Crystal record: RbScTa2O6 (I-42m)

This crystal was modelled from KScRu2O6 (I-42m; itself made from SrRuO3 by substitution) by replacing K by Rb, then replacing Ru by Ta.

Structure relaxed by PBEsol in the program VASP. Relaxed separately: the machine-learned potential MACE-MPA-0.

Computing times, on virtual CPUs of a shared server
Method | k-points | One run
PBEsol (VASP) | 8×8×8 | 4.2 min on 1 CPU
r2SCAN (VASP) | 8×8×8 | 2.8 min on 6 CPUs
MACE-MPA-0 | n/a | under 1 s on 1 CPU
One run is the wall time to compute the 10-atom cell from scratch, at fixed geometry with those k-points, plus any analysis of its bands, orbitals and charges, which differs between methods.

A machine-learned potential finds that this structure, once disturbed, distorts and gains at least 44 meV per atom. The density of states is a broadened average over interpolated bands, and can be 20% or more from the value at the Fermi level itself.

The crystal is tetragonal (I-42m). Its primitive cell in extended XYZ format, in Å:
10
Lattice="-2.7643 2.7643 4.0033 2.7643 -2.7643 4.0033 2.7643 2.7643 -4.0033" pbc="T T T"
O 1.741 1.741 -2.329
O 1.023 -1.023 6.332
O -1.023 1.023 6.332
O 1.023 1.023 1.674
O 2.764 0 0
O 0 2.764 0
Rb 0 0 4.003
Sc 0 0 0
Ta 0 2.764 2.002
Ta 2.764 0 2.002

Property | PBEsol | MACE-MPA-0
Formation energy (eV/atom) | −2.626 | −2.674
Volume per atom (Å³) | 12.24 | 12.63
Density of states at E_F (states/eV per atom) | 0.63 | n/a

It has no band gap in PBEsol, and the states at the Fermi level are mainly Ta d and Sc d.

At 0 K, MACE-MPA-0 finds it unstable, with imaginary vibration at the zone centre (down to 193i cm⁻¹).